Mg4Cd4S5Se3 (R3m)

Mg4Cd4S5Se3 was built from Mg4Zn4S5Se3 (R3m; itself made from ZnS by substitution) by replacing Zn by Cd.

The geometry is from PBEsol (VASP, 500 eV cutoff) under symmetry constraints. Values from the machine-learned potential PET-OMat-S follow a separate relaxation.

Computing times, on virtual CPUs of a shared server
Method | k-points | One run
PBEsol (VASP) | 9×9×9 | 4.7 min on 16 CPUs
PET-OMat-S | n/a | under 1 s on 1 CPU
One run is the wall time to compute the 16-atom cell from scratch, at fixed geometry with those k-points, plus any analysis of its bands, orbitals and charges, which differs between methods.

The formation energy's elemental references include the S8 molecule.

data_Mg4Cd4S5Se3
_symmetry_space_group_name_H-M 'R3m'
_symmetry_Int_Tables_number 160
_cell_length_a 4.14
_cell_length_b 4.14
_cell_length_c 80.762
_cell_angle_alpha 90
_cell_angle_beta 90
_cell_angle_gamma 120
loop_
_atom_site_label
_atom_site_fract_x
_atom_site_fract_y
_atom_site_fract_z
Mg1 0 0 0.5807
Mg2 0 0 0.8754
Mg3 0 0 0.7518
Mg4 0 0 0.4991
S1 0 0 0.1572
S2 0 0 0.9056
S3 0 0 0.7821
S4 0 0 0.3231
S5 0 0 0.0314
Cd1 0 0 0.2919
Cd2 0 0 0
Cd3 0 0 0.1258
Cd4 0 0 0.375
Se1 0 0 0.6126
Se2 0 0 0.531
Se3 0 0 0.4076

At 0 K, PET-OMat-S finds no imaginary vibration in a supercell of 64 atoms.

Property | PBEsol | PET-OMat-S
Band gap (eV) | 1.05 | n/a
Formation energy (eV/atom) | −0.953 | −0.980
Volume per atom (Å³) | 24.98 | 26.00
Bulk modulus (GPa) | n/a | 50
Harmonic-mean electron mass (m_e) | 0.170 | n/a
Harmonic-mean hole mass (m_e) | 0.44 | n/a

In PBEsol the gap is direct; the valence edge is mainly Se p; the conduction edge is mainly Cd s and S s.